Relaxed structures: InAlO3

A uniaxial stress strained InAlO3 along [0001]. Positive strain is tensile. The atoms and the rest of the lattice relaxed, so that the only stress is the imposed one.

InAlO3 (R32), relaxed in optB88-vdW (SIESTA):
{"group": "R32", "cell": {"a": 5.263, "c": 13.729}, "sites": [["Al", "6c", 0, 0, 0.1042], ["In", "6c", 0, 0, 0.3913], ["O", "9d", 0, 0.2689, 0], ["O", "9e", 0, 0.6618, 0.5]]}

InAlO3 (R32), +0.75% uniaxial strain along [0001], relaxed in PBEsol (VASP):
{"group": "R32", "cell": {"a": 5.183, "c": 13.711}, "sites": [["Al", "6c", 0, 0, 0.1029], ["In", "6c", 0, 0, 0.3929], ["O", "9d", 0, 0.2702, 0], ["O", "9e", 0, 0.6623, 0.5]]}

InAlO3 (R32), +0.75% uniaxial strain along [0001], relaxed in r2SCAN (VASP):
{"group": "R32", "cell": {"a": 5.176, "c": 13.701}, "sites": [["Al", "6c", 0, 0, 0.1025], ["In", "6c", 0, 0, 0.393], ["O", "9d", 0, 0.2703, 0], ["O", "9e", 0, 0.6613, 0.5]]}

InAlO3 (R32), +0.75% uniaxial strain along [0001], relaxed in optB88-vdW (SIESTA):
{"group": "R32", "cell": {"a": 5.255, "c": 13.833}, "sites": [["Al", "6c", 0, 0, 0.1039], ["In", "6c", 0, 0, 0.3918], ["O", "9d", 0, 0.2692, 0], ["O", "9e", 0, 0.6617, 0.5]]}

InAlO3 (R32), +1.5% uniaxial strain along [0001], relaxed in PBEsol (VASP):
{"group": "R32", "cell": {"a": 5.174, "c": 13.813}, "sites": [["Al", "6c", 0, 0, 0.1026], ["In", "6c", 0, 0, 0.3935], ["O", "9d", 0, 0.2705, 0], ["O", "9e", 0, 0.6622, 0.5]]}

InAlO3 (R32), +1.5% uniaxial strain along [0001], relaxed in r2SCAN (VASP):
{"group": "R32", "cell": {"a": 5.167, "c": 13.803}, "sites": [["Al", "6c", 0, 0, 0.1023], ["In", "6c", 0, 0, 0.3936], ["O", "9d", 0, 0.2706, 0], ["O", "9e", 0, 0.6611, 0.5]]}

InAlO3 (R32), +1.5% uniaxial strain along [0001], relaxed in optB88-vdW (SIESTA):
{"group": "R32", "cell": {"a": 5.246, "c": 13.936}, "sites": [["Al", "6c", 0, 0, 0.1037], ["In", "6c", 0, 0, 0.3924], ["O", "9d", 0, 0.2694, 0], ["O", "9e", 0, 0.6616, 0.5]]}

InAlO3 (R32), +2.25% uniaxial strain along [0001], relaxed in PBEsol (VASP):
{"group": "R32", "cell": {"a": 5.166, "c": 13.915}, "sites": [["Al", "6c", 0, 0, 0.1024], ["In", "6c", 0, 0, 0.394], ["O", "9d", 0, 0.2708, 0], ["O", "9e", 0, 0.6621, 0.5]]}

InAlO3 (R32), +2.25% uniaxial strain along [0001], relaxed in LDA (GPAW):
{"group": "R32", "cell": {"a": 5.117, "c": 13.786}, "sites": [["Al", "6c", 0, 0, 0.1025], ["In", "6c", 0, 0, 0.3939], ["O", "9d", 0, 0.2717, 0], ["O", "9e", 0, 0.6637, 0.5]]}

InAlO3 (R32), +2.25% uniaxial strain along [0001], relaxed in r2SCAN (VASP):
{"group": "R32", "cell": {"a": 5.159, "c": 13.905}, "sites": [["Al", "6c", 0, 0, 0.102], ["In", "6c", 0, 0, 0.3941], ["O", "9d", 0, 0.2709, 0], ["O", "9e", 0, 0.661, 0.5]]}

InAlO3 (R32), +2.25% uniaxial strain along [0001], relaxed in optB88-vdW (SIESTA):
{"group": "R32", "cell": {"a": 5.238, "c": 14.039}, "sites": [["Al", "6c", 0, 0, 0.1034], ["In", "6c", 0, 0, 0.3928], ["O", "9d", 0, 0.2697, 0], ["O", "9e", 0, 0.6615, 0.5]]}

InAlO3 (R32), +2.25% uniaxial strain along [0001], other dimensions held, relaxed in PBEsol (VASP):
{"group": "R32", "cell": {"a": 5.192, "c": 13.915}, "sites": [["Al", "6c", 0, 0, 0.1024], ["In", "6c", 0, 0, 0.3937], ["O", "9d", 0, 0.2706, 0], ["O", "9e", 0, 0.6624, 0.5]]}

InAlO3 (R32), +2.25% uniaxial strain along [0001], other dimensions held, relaxed in r2SCAN (VASP):
{"group": "R32", "cell": {"a": 5.185, "c": 13.905}, "sites": [["Al", "6c", 0, 0, 0.1021], ["In", "6c", 0, 0, 0.3938], ["O", "9d", 0, 0.2708, 0], ["O", "9e", 0, 0.6614, 0.5]]}

InAlO3 (R32), +2.25% uniaxial strain along [0001], other dimensions held, relaxed in optB88-vdW (SIESTA):
{"group": "R32", "cell": {"a": 5.263, "c": 14.039}, "sites": [["Al", "6c", 0, 0, 0.1036], ["In", "6c", 0, 0, 0.3925], ["O", "9d", 0, 0.2696, 0], ["O", "9e", 0, 0.6617, 0.5]]}
